Relaxed structures: In2S3

In In2S3, one S atom in 24 (site 2 of 3) was replaced by P, Se or Br. All runs used one cell of 40 atoms, in which the atoms and the lattice relaxed.

P substituting for S (site 2 of 3) in In2S3 (Pbam), 1 in 24, spin-polarized, relaxed in r2SCAN+D3(BJ):
40
Lattice="7.6347 0 0.0107 0 -9.4475 -0.0064 3.8359 -0.0088 -13.2347" pbc="T T T"
In 5.741 -2.108 -12.745
In 9.564 -2.108 -12.74
S 3.835 -6.318 -12.313
S 7.652 -6.276 -12.321
S 3.834 -0.686 -11.666
S 7.651 -0.707 -11.651
S 5.728 -3.73 -10.723
S 9.571 -3.73 -10.718
In 7.649 -7.207 -10.088
In 3.831 -7.193 -10.042
In 7.648 -2.458 -9.805
In 3.831 -2.417 -9.806
S 5.75 -8.494 -9.162
S 9.545 -8.494 -9.156
S 7.646 -5.467 -8.195
S 3.829 -5.446 -8.193
S 3.828 -1.582 -7.52
S 7.645 -1.609 -7.528
In 5.792 -6.905 -7.124
In 9.497 -6.905 -7.119
In 1.914 -2.656 -6.121
In 5.737 -2.656 -6.116
P 3.825 -7.81 -5.748
S 7.643 -7.934 -5.64
S 3.824 -4.058 -5.034
S 7.642 -3.995 -4.957
S 1.965 -0.967 -4.157
S 5.681 -0.967 -4.151
In 3.822 -7.012 -3.404
In 7.639 -6.915 -3.432
In 3.822 -2.301 -3.181
In 7.639 -2.124 -3.163
S 1.924 -5.7 -2.459
S 5.717 -5.7 -2.454
S 7.637 -8.744 -1.612
S 3.82 -8.769 -1.543
S 3.819 -3.158 -0.911
S 7.636 -3.119 -0.939
In 1.907 -7.35 -0.488
In 5.729 -7.35 -0.483

P substituting for S (site 2 of 3) in In2S3 (Pbam), 1 in 24, spin-polarized, relaxed in rVV10:
40
Lattice="7.7885 0 0.0109 0 -9.4019 -0.0114 3.9131 -0.0157 -13.4391" pbc="T T T"
In 5.856 -2.153 -12.942
In 9.757 -2.153 -12.936
S 3.912 -6.226 -12.513
S 7.806 -6.178 -12.506
S 3.911 -0.699 -11.857
S 7.805 -0.724 -11.841
S 5.843 -3.78 -10.86
S 9.765 -3.78 -10.855
In 7.803 -7.187 -10.259
In 3.909 -7.179 -10.223
In 7.802 -2.484 -9.935
In 3.908 -2.438 -9.939
S 5.866 -8.5 -9.333
S 9.738 -8.5 -9.327
S 3.906 -5.422 -8.314
S 7.8 -5.449 -8.292
S 7.799 -1.529 -7.652
S 3.905 -1.507 -7.642
In 5.904 -6.918 -7.225
In 9.693 -6.918 -7.22
In 1.949 -2.609 -6.216
In 5.857 -2.609 -6.211
P 3.902 -7.885 -5.851
S 7.797 -7.98 -5.719
S 3.901 -4.04 -5.127
S 7.796 -3.956 -5.026
S 2.017 -0.903 -4.207
S 5.783 -0.903 -4.202
In 3.899 -6.956 -3.505
In 7.793 -6.844 -3.516
In 3.899 -2.272 -3.213
In 7.793 -2.038 -3.172
S 1.968 -5.622 -2.528
S 5.828 -5.622 -2.523
S 3.896 -8.723 -1.562
S 7.791 -8.701 -1.638
S 7.79 -3.18 -0.965
S 3.896 -3.225 -0.934
In 1.952 -7.279 -0.505
In 5.838 -7.279 -0.499

Se substituting for S (site 2 of 3) in In2S3 (Pbam), 1 in 24, relaxed in r2SCAN+D3(BJ):
40
Lattice="7.6069 0 0.0106 0 -9.5853 -0.005 3.822 -0.0072 -13.2188" pbc="T T T"
In 5.724 -2.118 -12.726
In 9.526 -2.118 -12.721
S 3.821 -6.395 -12.296
S 7.624 -6.378 -12.305
S 3.82 -0.713 -11.635
S 7.623 -0.705 -11.631
S 5.727 -3.767 -10.729
S 9.516 -3.767 -10.723
In 7.621 -7.273 -10.054
In 3.817 -7.265 -10.031
In 3.817 -2.495 -9.803
In 7.621 -2.47 -9.79
S 5.723 -8.557 -9.117
S 9.516 -8.557 -9.112
S 3.815 -5.494 -8.195
S 7.618 -5.497 -8.212
S 3.814 -1.628 -7.532
S 7.617 -1.609 -7.517
In 5.734 -6.906 -7.119
In 9.5 -6.906 -7.114
In 1.909 -2.684 -6.122
In 5.715 -2.684 -6.116
Se 3.811 -8.129 -5.687
S 7.615 -7.967 -5.683
S 3.81 -4.103 -5.029
S 7.614 -4.115 -5.041
S 1.895 -1.063 -4.103
S 5.724 -1.063 -4.097
In 3.808 -7.053 -3.39
In 7.612 -7.09 -3.418
In 7.611 -2.379 -3.177
In 3.808 -2.34 -3.185
S 1.891 -5.789 -2.473
S 5.723 -5.789 -2.467
S 3.806 -8.854 -1.569
S 7.609 -8.86 -1.579
S 3.805 -3.179 -0.908
S 7.608 -3.192 -0.892
In 1.899 -7.451 -0.485
In 5.709 -7.451 -0.48

Se substituting for S (site 2 of 3) in In2S3 (Pbam), 1 in 24, relaxed in rVV10:
40
Lattice="7.7587 0 0.0109 0 -9.5304 -0.002 3.8982 -0.0029 -13.4348" pbc="T T T"
In 5.837 -2.145 -12.933
In 9.717 -2.145 -12.927
S 3.897 -6.276 -12.491
S 7.776 -6.259 -12.498
S 3.896 -0.71 -11.836
S 7.775 -0.7 -11.835
S 5.844 -3.794 -10.875
S 9.704 -3.794 -10.869
In 7.773 -7.259 -10.242
In 3.894 -7.242 -10.216
In 3.893 -2.503 -9.94
In 7.773 -2.47 -9.929
S 5.836 -8.56 -9.294
S 9.708 -8.56 -9.289
S 3.891 -5.461 -8.318
S 7.77 -5.47 -8.335
S 3.89 -1.537 -7.659
S 7.769 -1.516 -7.643
In 5.851 -6.907 -7.237
In 9.687 -6.907 -7.231
In 1.947 -2.622 -6.219
In 5.83 -2.622 -6.213
Se 3.887 -8.158 -5.773
S 7.767 -8.002 -5.769
S 3.887 -4.07 -5.121
S 7.766 -4.082 -5.133
S 1.933 -0.999 -4.14
S 5.837 -0.999 -4.134
In 3.884 -6.986 -3.463
In 7.764 -7.03 -3.493
In 3.884 -2.299 -3.212
In 7.763 -2.336 -3.205
S 1.927 -5.703 -2.536
S 5.839 -5.703 -2.531
S 3.882 -8.801 -1.578
S 7.761 -8.808 -1.589
S 7.76 -3.253 -0.911
S 3.881 -3.241 -0.927
In 1.937 -7.368 -0.491
In 5.823 -7.368 -0.485

Br substituting for S (site 2 of 3) in In2S3 (Pbam), 1 in 24, relaxed in r2SCAN+D3(BJ):
40
Lattice="7.6342 0 0.0107 -0.0001 -9.5756 0.075 3.8356 0.1078 -13.2174" pbc="T T T"
In 5.738 -1.95 -12.723
In 9.566 -1.95 -12.717
S 3.834 -6.267 -12.177
S 7.651 -6.261 -12.217
S 3.833 -0.509 -11.644
S 7.65 -0.529 -11.61
S 5.722 -3.574 -10.715
S 9.576 -3.574 -10.709
In 7.648 -7.389 -10.06
In 3.831 -7.253 -9.951
In 3.831 -2.258 -9.797
In 7.648 -2.332 -9.776
S 5.728 -8.506 -8.966
S 9.565 -8.506 -8.96
S 7.646 -5.381 -8.375
S 3.828 -5.437 -8.124
S 3.828 -1.564 -7.466
S 7.645 -1.545 -7.479
In 5.86 -6.676 -7.101
In 9.428 -6.676 -7.096
In 1.912 -2.693 -6.139
In 5.739 -2.693 -6.133
S 7.642 -7.95 -5.642
Br 3.825 -8.12 -5.502
S 7.641 -4.17 -5.096
S 3.824 -4.161 -5.029
S 1.894 -1.126 -4.073
S 5.752 -1.126 -4.068
In 7.639 -7.117 -3.367
In 3.822 -6.926 -3.213
In 7.639 -2.476 -3.19
In 3.822 -2.408 -3.186
S 1.845 -5.738 -2.399
S 5.796 -5.738 -2.394
S 3.819 -8.801 -1.521
S 7.636 -8.832 -1.503
S 7.635 -3.166 -0.862
S 3.818 -3.144 -0.868
In 1.892 -7.418 -0.395
In 5.743 -7.418 -0.39

Br substituting for S (site 2 of 3) in In2S3 (Pbam), 1 in 24, relaxed in rVV10:
40
Lattice="7.7846 0 0.0109 -0.0001 -9.5331 0.0726 3.9111 0.1023 -13.447" pbc="T T T"
In 5.851 -2.003 -12.942
In 9.755 -2.003 -12.937
S 3.91 -6.167 -12.394
S 7.802 -6.161 -12.431
S 3.909 -0.531 -11.858
S 7.801 -0.552 -11.825
S 5.836 -3.629 -10.873
S 9.764 -3.629 -10.868
In 7.799 -7.375 -10.27
In 3.906 -7.229 -10.152
In 7.798 -2.362 -9.921
In 3.906 -2.289 -9.949
S 5.839 -8.511 -9.163
S 9.755 -8.511 -9.158
S 7.796 -5.35 -8.51
S 3.904 -5.402 -8.26
S 3.903 -1.48 -7.606
S 7.795 -1.452 -7.619
In 5.975 -6.68 -7.233
In 9.615 -6.68 -7.228
In 1.948 -2.626 -6.24
In 5.854 -2.626 -6.235
S 7.793 -7.991 -5.74
Br 3.9 -8.149 -5.599
S 7.792 -4.138 -5.192
S 3.899 -4.125 -5.119
S 1.927 -1.06 -4.111
S 5.869 -1.06 -4.105
In 7.789 -7.092 -3.442
In 3.897 -6.877 -3.289
In 3.897 -2.361 -3.218
In 7.789 -2.442 -3.223
S 1.878 -5.675 -2.472
S 5.913 -5.675 -2.466
S 3.894 -8.765 -1.533
S 7.787 -8.804 -1.51
S 3.894 -3.217 -0.892
S 7.786 -3.243 -0.882
In 1.93 -7.348 -0.405
In 5.856 -7.348 -0.399
